Relaxed structures: Fe2Al3Si

In Fe2Al3Si, one Si atom in 4 was replaced by Ga or Ge. All runs used one cell of 24 atoms, in which the atoms and the lattice relaxed.

Fe2Al3Si (Fd-3m), relaxed in r2SCAN-L (VASP):
{"group": "Fd-3m", "origin": 2, "cell": {"a": 10.667}, "sites": [["Al", "48f", 0.0773, 0.375, 0.875], ["Fe", "32e", 0.0352, 0.0352, 0.2148], ["Si", "16c", 0, 0, 0]]}

Fe2Al3Si (Fd-3m), relaxed in r2SCAN+rVV10 (our DFT code):
{"group": "Fd-3m", "origin": 2, "cell": {"a": 10.649}, "sites": [["Al", "48f", 0.0774, 0.375, 0.875], ["Fe", "32e", 0.0358, 0.0358, 0.2142], ["Si", "16c", 0, 0, 0]]}

Fe2Al3Si (Fd-3m), relaxed in HSEsol (our DFT code):
{"group": "Fd-3m", "origin": 2, "cell": {"a": 10.563}, "sites": [["Al", "48f", 0.0771, 0.375, 0.875], ["Fe", "32e", 0.0362, 0.0362, 0.2139], ["Si", "16c", 0, 0, 0]]}

Ga substituting for Si in Fe2Al3Si (Fd-3m), 1 in 4, relaxed in r2SCAN (our DFT code):
{"group": "R-3m", "cell": {"a": 7.582, "c": 18.49}, "sites": [["Al", "18h", 0.0628, 0.5314, 0.6092], ["Al", "18h", 0.0655, 0.5327, 0.8592], ["Fe", "6c", 0, 0, 0.2862], ["Fe", "18h", 0.0904, 0.5452, 0.2636], ["Ga", "3b", 0, 0, 0.5], ["Si", "9e", 0, 0.5, 0]]}

Ga substituting for Si in Fe2Al3Si (Fd-3m), 1 in 4, relaxed in PBEsol (our DFT code):
{"group": "R-3m", "cell": {"a": 7.577, "c": 18.471}, "sites": [["Al", "18h", 0.0647, 0.5324, 0.6087], ["Al", "18h", 0.0668, 0.5334, 0.8587], ["Fe", "6c", 0, 0, 0.2859], ["Fe", "18h", 0.0899, 0.5449, 0.2637], ["Ga", "3b", 0, 0, 0.5], ["Si", "9e", 0, 0.5, 0]]}

Ga substituting for Si in Fe2Al3Si (Fd-3m), 1 in 4, relaxed in r2SCAN-L (VASP):
{"group": "R-3m", "cell": {"a": 7.585, "c": 18.483}, "sites": [["Al", "18h", 0.0633, 0.5317, 0.609], ["Al", "18h", 0.0658, 0.5329, 0.8591], ["Fe", "6c", 0, 0, 0.2857], ["Fe", "18h", 0.0885, 0.5443, 0.2634], ["Ga", "3b", 0, 0, 0.5], ["Si", "9e", 0, 0.5, 0]]}

Ga substituting for Si in Fe2Al3Si (Fd-3m), 1 in 4, relaxed in r2SCAN+rVV10 (our DFT code):
{"group": "R-3m", "cell": {"a": 7.569, "c": 18.46}, "sites": [["Al", "18h", 0.0632, 0.5316, 0.6091], ["Al", "18h", 0.0657, 0.5329, 0.8591], ["Fe", "6c", 0, 0, 0.2862], ["Fe", "18h", 0.0907, 0.5453, 0.2636], ["Ga", "3b", 0, 0, 0.5], ["Si", "9e", 0, 0.5, 0]]}

Ga substituting for Si in Fe2Al3Si (Fd-3m), 1 in 4, relaxed in HSE06 (our DFT code):
{"group": "R-3m", "cell": {"a": 7.558, "c": 18.429}, "sites": [["Al", "18h", 0.0635, 0.5318, 0.6091], ["Al", "18h", 0.0666, 0.5333, 0.8591], ["Fe", "6c", 0, 0, 0.2863], ["Fe", "18h", 0.0913, 0.5457, 0.264], ["Ga", "3b", 0, 0, 0.5], ["Si", "9e", 0, 0.5, 0]]}

Ga substituting for Si in Fe2Al3Si (Fd-3m), 1 in 4, relaxed in HSEsol (our DFT code):
{"group": "R-3m", "cell": {"a": 7.51, "c": 18.314}, "sites": [["Al", "18h", 0.0635, 0.5317, 0.6091], ["Al", "18h", 0.0663, 0.5332, 0.8591], ["Fe", "6c", 0, 0, 0.2864], ["Fe", "18h", 0.0917, 0.5459, 0.2639], ["Ga", "3b", 0, 0, 0.5], ["Si", "9e", 0, 0.5, 0]]}

Ge substituting for Si in Fe2Al3Si (Fd-3m), 1 in 4, relaxed in r2SCAN (our DFT code):
{"group": "R-3m", "cell": {"a": 7.579, "c": 18.485}, "sites": [["Al", "18h", 0.0623, 0.5312, 0.6095], ["Al", "18h", 0.0672, 0.5336, 0.8591], ["Fe", "6c", 0, 0, 0.286], ["Fe", "18h", 0.0916, 0.5458, 0.2626], ["Ge", "3b", 0, 0, 0.5], ["Si", "9e", 0, 0.5, 0]]}

Ge substituting for Si in Fe2Al3Si (Fd-3m), 1 in 4, relaxed in PBEsol (our DFT code):
{"group": "R-3m", "cell": {"a": 7.574, "c": 18.463}, "sites": [["Al", "18h", 0.0643, 0.5321, 0.6089], ["Al", "18h", 0.0689, 0.5344, 0.8586], ["Fe", "6c", 0, 0, 0.2857], ["Fe", "18h", 0.091, 0.5455, 0.2626], ["Ge", "3b", 0, 0, 0.5], ["Si", "9e", 0, 0.5, 0]]}

Ge substituting for Si in Fe2Al3Si (Fd-3m), 1 in 4, relaxed in r2SCAN-L (VASP):
{"group": "R-3m", "cell": {"a": 7.582, "c": 18.484}, "sites": [["Al", "18h", 0.0628, 0.5314, 0.6093], ["Al", "18h", 0.0679, 0.534, 0.8591], ["Fe", "6c", 0, 0, 0.2855], ["Fe", "18h", 0.0896, 0.5448, 0.2624], ["Ge", "3b", 0, 0, 0.5], ["Si", "9e", 0, 0.5, 0]]}

Ge substituting for Si in Fe2Al3Si (Fd-3m), 1 in 4, relaxed in r2SCAN+rVV10 (our DFT code):
{"group": "R-3m", "cell": {"a": 7.566, "c": 18.453}, "sites": [["Al", "18h", 0.0627, 0.5313, 0.6094], ["Al", "18h", 0.0675, 0.5338, 0.859], ["Fe", "6c", 0, 0, 0.286], ["Fe", "18h", 0.0918, 0.5459, 0.2626], ["Ge", "3b", 0, 0, 0.5], ["Si", "9e", 0, 0.5, 0]]}

Ge substituting for Si in Fe2Al3Si (Fd-3m), 1 in 4, relaxed in HSE06 (our DFT code):
{"group": "R-3m", "cell": {"a": 7.551, "c": 18.415}, "sites": [["Al", "18h", 0.0632, 0.5316, 0.6093], ["Al", "18h", 0.0681, 0.534, 0.8589], ["Fe", "6c", 0, 0, 0.2862], ["Fe", "18h", 0.0927, 0.5463, 0.2628], ["Ge", "3b", 0, 0, 0.5], ["Si", "9e", 0, 0.5, 0]]}

Ge substituting for Si in Fe2Al3Si (Fd-3m), 1 in 4, relaxed in HSEsol (our DFT code):
{"group": "R-3m", "cell": {"a": 7.504, "c": 18.307}, "sites": [["Al", "18h", 0.0632, 0.5316, 0.6094], ["Al", "18h", 0.0677, 0.5339, 0.8589], ["Fe", "6c", 0, 0, 0.2863], ["Fe", "18h", 0.0931, 0.5465, 0.2628], ["Ge", "3b", 0, 0, 0.5], ["Si", "9e", 0, 0.5, 0]]}
